Ru3Pt2PdNi6 (Pmm2)

This crystal was derived from Fe3Pt2PdNi6 (Pmm2; itself made from Ni3Fe by substitution) by replacing Fe by Ru.

Method
Our DFT code relaxed the cell in PBEsol, with our DFT code's soft PAW datasets, plane waves to 420 eV, Gaussian smearing of 0.1 eV. That geometry also served for the hybrid HSE06 (our DFT code). A copy was also relaxed with the machine-learned potential SevenNet-l3i5.

Computing times, on virtual CPUs of a shared AMD EPYC server
Method | k-points | One run
PBEsol (our DFT code) | 9×9×3 | 1.7 min on 1 CPU
r2SCAN (VASP) | 9×9×3 | not given
HSE06 (our DFT code) | 9×9×3 | 2.3 min on 8 CPUs
SevenNet-l3i5 | n/a | under 1 s on 1 CPU
One run is the wall time to compute the 12-atom cell from scratch, at fixed geometry with those k-points, plus any analysis of its bands, orbitals and charges, which differs between methods.

The properties listed below are for a state with no moment on Ni. HSE06 tends to make a metal's bands too wide and its moments too large, so a GGA is often nearer to measurement. The density of states is a broadened average over interpolated bands, and can be 20% or more from the value at the Fermi level itself.

Properties
Property | PBEsol | HSE06 | SevenNet-l3i5
Formation energy (eV/atom) | 0.134 | n/a | 0.095
Volume per atom (Å³) | 12.32 | n/a | 12.93
Bulk modulus (GPa) | n/a | n/a | 221
Density of states within 0.4 eV of E_F (states/eV per atom) | 1.68 | 0.98 | n/a

It has no band gap in PBEsol, and the states at the Fermi level are mainly Ni d and Ru d. It has none in HSE06 either.

Stability
At 0 K, SevenNet-l3i5 finds no imaginary vibration in a supercell of 48 atoms. In PBEsol it is unstable against its elements.

Structure
The crystal is orthorhombic (Pmm2). Its primitive cell in JSON:
{"lattice_angstrom": [[3.7197, 0.0, 0.0], [0.0, 3.6888, 0.0], [0.0, 0.0, 10.7731]], "species": ["Ru", "Ru", "Ru", "Ni", "Ni", "Ni", "Ni", "Ni", "Ni", "Pd", "Pt", "Pt"], "fractional": [[0.0, 0.0, 0.0061], [0.0, 0.0, 0.6568], [0.0, 0.0, 0.3357], [0.0, 0.5, 0.8277], [0.0, 0.5, 0.5026], [0.5, 0.0, 0.5012], [0.5, 0.5, 0.6592], [0.0, 0.5, 0.1703], [0.5, 0.0, 0.1716], [0.5, 0.5, 0.0061], [0.5, 0.0, 0.8266], [0.5, 0.5, 0.3362]]}